Computed properties of TaWB2 (R-3m)

TaWB2 was modelled from TaWC2 (R-3m; itself made from TaC by substitution) by replacing C by B.

We optimised the atoms and lattice with plane-wave PBE in VASP, keeping the symmetry. For comparison we relaxed it with the machine-learned potential PET-OMAD-S.

Computing times, on virtual CPUs of a shared server
Method | k-points | One run
PBE (VASP) | 13×13×13 | 2 min on 1 CPU
PET-OMAD-S | n/a | under 1 s on 1 CPU
One run is the wall time to compute the 4-atom cell from scratch, at fixed geometry with those k-points, plus any analysis of its bands, orbitals and charges, which differs between methods.

The density of states is a broadened average over interpolated bands, and can be 20% or more from the value at the Fermi level itself. The Fermi velocity is from interpolated bands, which at times puts it 10 to 20% too low.

The crystal is trigonal (R-3m). Its primitive cell in extended XYZ format, in Å:
4
Lattice="0 -2.7711 -1.5999 0 2.7711 -1.5999 5.2437 0.9237 1.5999" pbc="T T T"
B 3.973 0 0
B 1.271 0.924 -1.6
Ta 2.622 1.847 0
W 0 0 0

Formation energy (eV/atom): PBE gives −0.430, PET-OMAD-S gives −0.432
Volume per atom (Å³): PBE gives 11.62, PET-OMAD-S gives 11.37
Bulk modulus (GPa): PET-OMAD-S gives 261
Density of states at E_F (states/eV per atom): PBE gives 0.35
Mean Fermi velocity (10⁵ m/s): PBE gives 5.1

It has no band gap in PBE, and the states at the Fermi level are mainly W d and Ta d.

At 0 K, PET-OMAD-S finds no imaginary vibration in a supercell of 16 atoms.